Computed properties of Na3NbS2Se2 (Fmm2)

The starting structure is a calculated one, made by putting other elements into a structure from the Materials Project or the Crystallography Open Database and relaxing it with the learned potential PET-OMat.

We optimised the atoms and lattice with plane-wave HSE06 in our DFT code, keeping the symmetry. We then ran RPA@r2SCAN (VASP) on the result. For comparison we relaxed it with r2SCAN (our DFT code).

Computing times, on virtual CPUs of a shared AMD EPYC server
Method | k-points | One run
HSE06 (our DFT code) | 4×4×4 | 88 s on 2 CPUs
r2SCAN (our DFT code) | 5×5×5 | 89 s on 1 CPU
r2SCAN+rVV10 (our DFT code) | 5×5×5 | 43 s on 1 CPU
OFR2 (VASP) | 5×5×5 | not given
r2SCANh (VASP) | 3×3×3 | not given
RPA@r2SCAN (VASP) | n/a | not given
PBEsol+DMFT (w2dynamics) | 6×6×6 | not given
One run is the wall time to compute the 8-atom cell from scratch, at fixed geometry with those k-points, plus any analysis of its bands, orbitals and charges, which differs between methods. Semilocal runs correct the energies, forces and stresses of HSE06 (our DFT code) and r2SCANh (VASP) for a coarse k-mesh, and a single run's time leaves them out. The RPA's time for a cell covers about twenty starts of its program, on the primitive cell and several k-meshes, which count as one run. DMFT's k-points and times are for primitive cells, which can have fewer atoms, and one run covers its bands and all the iterations of its loop.

The formation energy's elemental references include the S8 molecule. The RPA's numerical error is about 5 meV per atom in a crystal with a clear gap and 15 in one without, or at times three times that, so it doesn't resolve smaller differences.

{"space_group": "Fmm2 (No. 42)", "abc_angstrom": [9.559, 11.055, 7.536], "angles": [90, 90, 90], "sites": [["Na", "4a", 0, 0, 0.9974], ["Na", "8b", 0.25, 0.25, 0.0925], ["S", "8d", 0.3111, 0, 0.1829], ["Se", "8c", 0, 0.1866, 0.3338], ["Nb", "4a", 0, 0, 0.5056]]}

Property | HSE06 | r2SCAN | RPA@r2SCAN
Band gap (eV) | 2.33 | 1.80 | n/a
Formation energy (eV/atom) | −1.149 | −1.242 | −1.225
Volume per atom (Å³) | 24.89 | 24.63 | n/a
Harmonic-mean electron mass (m_e) | n/a | 1.453 | n/a
Harmonic-mean hole mass (m_e) | n/a | 0.77 | n/a

In HSE06 the gap is direct. LDA in the program Quantum ESPRESSO disagrees on the volume per atom, giving 22.41 Å³. Local-orbital vdW-DF2 in the program SIESTA has no result, as its relaxation didn't settle in 14 steps. Dynamical mean-field theory (PBEsol+DMFT in w2dynamics; U = 3 eV and J = 0.48 eV on Nb d; a static U of 3 eV on S p and 3 eV on Se p) describes the paramagnet at 600 K. Such results depend on U and J, and a gap is typically 0.6 eV off. The paramagnet is an insulator, whose states are 2% Nb d just below the gap and 63% just above. It has a gap of about 1.8 eV and no large unscreened d moment.

At 0 K, HSE06 finds no imaginary vibration at the zone centre.